Relaxed structures: PdO

Hydrostatic pressure was applied to PdO. The atoms and the lattice relaxed at each pressure.

PdO (P42/mmc), relaxed in PBEsol (VASP):
{"group": "P4_2/mmc", "cell": {"a": 3.035, "c": 5.335}, "sites": [["O", "2e", 0, 0, 0.25], ["Pd", "2c", 0, 0.5, 0]]}

PdO (P42/mmc), relaxed in PBE (GPAW):
{"group": "P4_2/mmc", "cell": {"a": 3.099, "c": 5.425}, "sites": [["O", "2e", 0, 0, 0.25], ["Pd", "2c", 0, 0.5, 0]]}

PdO (P42/mmc), relaxed in RPBE (SIESTA):
{"group": "P4_2/mmc", "cell": {"a": 3.13, "c": 5.446}, "sites": [["O", "2e", 0, 0, 0.25], ["Pd", "2c", 0, 0.5, 0]]}

PdO (P42/mmc), at 5 GPa, relaxed in PBEsol (VASP):
{"group": "P4_2/mmc", "cell": {"a": 2.995, "c": 5.334}, "sites": [["O", "2e", 0, 0, 0.25], ["Pd", "2c", 0, 0.5, 0]]}

PdO (P42/mmc), at 5 GPa, relaxed in PBE (GPAW):
{"group": "P4_2/mmc", "cell": {"a": 3.052, "c": 5.42}, "sites": [["O", "2e", 0, 0, 0.25], ["Pd", "2c", 0, 0.5, 0]]}

PdO (P42/mmc), at 5 GPa, relaxed in RPBE (SIESTA):
{"group": "P4_2/mmc", "cell": {"a": 3.08, "c": 5.436}, "sites": [["O", "2e", 0, 0, 0.25], ["Pd", "2c", 0, 0.5, 0]]}

PdO (P42/mmc), at 10 GPa, relaxed in PBEsol (VASP):
{"group": "P4_2/mmc", "cell": {"a": 2.958, "c": 5.338}, "sites": [["O", "2e", 0, 0, 0.25], ["Pd", "2c", 0, 0.5, 0]]}

PdO (P42/mmc), at 10 GPa, relaxed in PBE (GPAW):
{"group": "P4_2/mmc", "cell": {"a": 3.01, "c": 5.422}, "sites": [["O", "2e", 0, 0, 0.25], ["Pd", "2c", 0, 0.5, 0]]}

PdO (P42/mmc), at 10 GPa, relaxed in RPBE (SIESTA):
{"group": "P4_2/mmc", "cell": {"a": 3.034, "c": 5.435}, "sites": [["O", "2e", 0, 0, 0.25], ["Pd", "2c", 0, 0.5, 0]]}

PdO (P42/mmc), at 15 GPa, relaxed in PBEsol (VASP):
{"group": "P4_2/mmc", "cell": {"a": 2.923, "c": 5.347}, "sites": [["O", "2e", 0, 0, 0.25], ["Pd", "2c", 0, 0.5, 0]]}

PdO (P42/mmc), at 15 GPa, relaxed in PBE (GPAW):
{"group": "P4_2/mmc", "cell": {"a": 2.97, "c": 5.428}, "sites": [["O", "2e", 0, 0, 0.25], ["Pd", "2c", 0, 0.5, 0]]}

PdO (P42/mmc), at 15 GPa, relaxed in r2SCAN (VASP):
{"group": "P4_2/mmc", "cell": {"a": 2.946, "c": 5.367}, "sites": [["O", "2e", 0, 0, 0.25], ["Pd", "2c", 0, 0.5, 0]]}

PdO (P42/mmc), at 15 GPa, relaxed in RPBE (SIESTA):
{"group": "P4_2/mmc", "cell": {"a": 2.994, "c": 5.434}, "sites": [["O", "2e", 0, 0, 0.25], ["Pd", "2c", 0, 0.5, 0]]}
